Relaxed structures: Na2AlF5

In Na2AlF5, a fraction x of the Al atoms was replaced by Ga. Every composition used one cell of 16 atoms with 2 of these sites, and the atoms and the lattice relaxed.

Na2AlF5 (C2/m), relaxed in HSE06 (VASP):
{"group": "C2/m", "cell": {"a": 6.48, "b": 10.192, "c": 3.619, "beta": 123.94}, "sites": [["Al", "2a", 0, 0, 0], ["F", "2c", 0, 0, 0.5], ["F", "8j", 0.2346, 0.1266, 0.2344], ["Na", "4g", 0, 0.3215, 0]]}

Na2AlF5 (started in C2/m), relaxed in PBEsol (VASP) (doubtful: it relaxed to a cell whose proportions differ from the given one's by over 8%):
{"group": "Immm", "cell": {"a": 3.628, "b": 5.356, "c": 10.152}, "sites": [["Al", "2a", 0, 0, 0], ["F", "2b", 0, 0.5, 0.5], ["F", "8l", 0, 0.2362, 0.1274], ["Na", "4i", 0, 0, 0.3219]]}

Na2AlF5 (C2/m), relaxed in r2SCAN (VASP):
{"group": "C2/m", "cell": {"a": 6.418, "b": 10.049, "c": 3.601, "beta": 124.1}, "sites": [["Al", "2a", 0, 0, 0], ["F", "2c", 0, 0, 0.5], ["F", "8j", 0.2371, 0.1282, 0.237], ["Na", "4g", 0, 0.3225, 0]]}

Na4AlGaF10 (C2/m), relaxed in PBEsol (VASP) (doubtful: it relaxed to a cell whose proportions differ from the given one's by over 8%):
{"group": "C2/m", "cell": {"a": 6.516, "b": 10.229, "c": 6.534, "beta": 110.84}, "sites": [["Al", "2d", 0, 0.5, 0.5], ["F", "4i", 0.2197, 0.5, 0.7684], ["F", "8j", 0.1093, 0.1339, 0.8671], ["F", "8j", 0.134, 0.3741, 0.3994], ["Ga", "2a", 0, 0, 0], ["Na", "4g", 0, 0.3256, 0], ["Na", "4h", 0, 0.1826, 0.5]]}

Na4AlGaF10 (C2/m), relaxed in r2SCAN (VASP):
{"group": "C2/m", "cell": {"a": 6.468, "b": 10.145, "c": 6.486, "beta": 110.92}, "sites": [["Al", "2d", 0, 0.5, 0.5], ["F", "4i", 0.216, 0.5, 0.7717], ["F", "8j", 0.1077, 0.135, 0.8648], ["F", "8j", 0.1368, 0.3737, 0.402], ["Ga", "2a", 0, 0, 0], ["Na", "4g", 0, 0.326, 0], ["Na", "4h", 0, 0.1835, 0.5]]}

Na2GaF5 (C2/m), relaxed in HSE06 (VASP):
{"group": "C2/m", "cell": {"a": 6.621, "b": 10.353, "c": 3.792, "beta": 124.93}, "sites": [["F", "2c", 0, 0, 0.5], ["F", "8j", 0.2417, 0.1314, 0.2418], ["Ga", "2a", 0, 0, 0], ["Na", "4g", 0, 0.3197, 0]]}

Na2GaF5 (started in C2/m), relaxed in PBEsol (VASP) (doubtful: it relaxed to a cell whose proportions differ from the given one's by over 8%):
{"group": "Immm", "cell": {"a": 3.802, "b": 5.397, "c": 10.287}, "sites": [["F", "2b", 0, 0.5, 0.5], ["F", "8l", 0, 0.2437, 0.1324], ["Ga", "2a", 0, 0, 0], ["Na", "4i", 0, 0, 0.3207]]}

Na2GaF5 (started in C2/m), relaxed in r2SCAN (VASP):
{"group": "Immm", "cell": {"a": 3.775, "b": 5.363, "c": 10.203}, "sites": [["F", "2b", 0, 0.5, 0.5], ["F", "8l", 0, 0.2448, 0.1333], ["Ga", "2a", 0, 0, 0], ["Na", "4i", 0, 0, 0.32]]}
